Orthorhombic Mn3Fe3Ge2 from first principles

The starting structure is that of Mn3Ge (P6_3/mmc), with half of the Mn replaced by Fe in one ordered arrangement.

How was it computed?
PBE: plane-wave DFT (our DFT code), gave the structure
MACE-MPA-0: machine-learned potential, relaxed for itself
r2SCAN: meta-GGA DFT (our DFT code), at the PBE geometry
LDA: plane-wave DFT (VASP), at the PBE geometry

Computing times, on virtual CPUs of a shared Intel Xeon (Granite Rapids) server
Method | k-points | One run
PBE (our DFT code) | 8×8×8 | 46 s on 16 CPUs
LDA (VASP) | 8×8×8 | not given
r2SCAN (our DFT code) | 8×8×8 | 2.2 min on 4 CPUs
MACE-MPA-0 | n/a | under 1 s on 1 CPU
One run is the wall time to compute the 8-atom cell from scratch, at fixed geometry with those k-points, plus any analysis of its bands, orbitals and charges, which differs between methods.

The density of states is a broadened average over interpolated bands, and can be 20% or more from the value at the Fermi level itself. The formation energy's elemental references include antiferromagnetic fcc Mn. The spins were started parallel, and another order may lie lower.

What does the calculation predict?
Property | Method and value
Formation energy (eV/atom) | PBE gives −0.076, MACE-MPA-0 gives −0.098
Bulk modulus (GPa) | MACE-MPA-0 gives 95
Density of states within 0.4 eV of E_F (states/eV per atom) | PBE gives 0.90, r2SCAN gives 0.72, LDA gives 1.14

What is known of its stability?
At 0 K, MACE-MPA-0 finds no imaginary vibration in a supercell of 64 atoms.

Where are the atoms?
data_Mn3Fe3Ge2
_symmetry_space_group_name_H-M 'Amm2'
_symmetry_Int_Tables_number 38
_cell_length_a 4.168
_cell_length_b 5.156
_cell_length_c 8.908
_cell_angle_alpha 90
_cell_angle_beta 90
_cell_angle_gamma 90
loop_
_atom_site_label
_atom_site_fract_x
_atom_site_fract_y
_atom_site_fract_z
Mn1 0 0 0.1596
Mn2 0.5 0.2409 0.0807
Fe1 0 0.2582 0.4199
Fe2 0.5 0 0.8399
Ge1 0 0 0.6665
Ge2 0.5 0 0.3327